Computed properties of MgZn2InGaO6 (Pm)

This crystal was modelled from MgZn2In2O6 (R3m; itself made from Zn3In2O6 by substitution) by replacing 50% of the In by Ga in an ordered pattern.

Structure relaxed by PBEsol in the program VASP. Also run on that structure: the hybrid HSE06@PBE (GPAW). Relaxed separately: the machine-learned potential MACE-MPA-0+D3(BJ).

Computing times, on virtual CPUs of a shared Intel Xeon server
Method | k-points | One run
PBEsol (VASP) | 6×4×2 | not given
r2SCAN+D4 (VASP) | 6×4×2 | not given
HSE06@PBE (GPAW) | 4×2×1 | 4.2 min on 6 CPUs
MACE-MPA-0+D3(BJ) | n/a | 1 s on 1 CPU
One run is the wall time to compute the 22-atom cell from scratch, at fixed geometry with those k-points, plus any analysis of its bands, orbitals and charges, which differs between methods.

The crystal is monoclinic (Pm). Its primitive cell in POSCAR format:
MgZn2InGaO6
1.0
3.3088 0 0
0 -5.7412 -0.0145
0 1.8798 -13.769
O Mg Zn Ga In
12 2 4 2 2
Direct
0 0.0863 0.2566
0.5 0.5889 0.2638
0 0.9113 0.7434
0.5 0.4173 0.7455
0 0.7797 0.4132
0.5 0.3288 0.4217
0 0.1869 0.567
0.5 0.6931 0.5592
0 0.7094 0.0732
0.5 0.1757 0.0728
0 0.2871 0.9294
0.5 0.8282 0.931
0 0.8645 0.6004
0.5 0.3722 0.6
0 0.7371 0.215
0.5 0.2423 0.2127
0 0.2566 0.785
0.5 0.7655 0.7882
0 0.9999 0.0006
0.5 0.6382 0.4118
0.5 0.4992 0.999
0 0.1318 0.4102

Property | Method and value
Band gap (eV) | PBEsol gives 0.89, HSE06@PBE gives 2.67
Formation energy (eV/atom) | PBEsol gives −1.814, MACE-MPA-0+D3(BJ) gives −1.927
Volume per atom (Å³) | PBEsol gives 11.89, MACE-MPA-0+D3(BJ) gives 12.11
Bulk modulus (GPa) | MACE-MPA-0+D3(BJ) gives 139

In PBEsol the gap is direct in this ordered cell; the valence edge is mainly O p and Zn d.

At 0 K, MACE-MPA-0+D3(BJ) finds no imaginary vibration in a supercell of 44 atoms.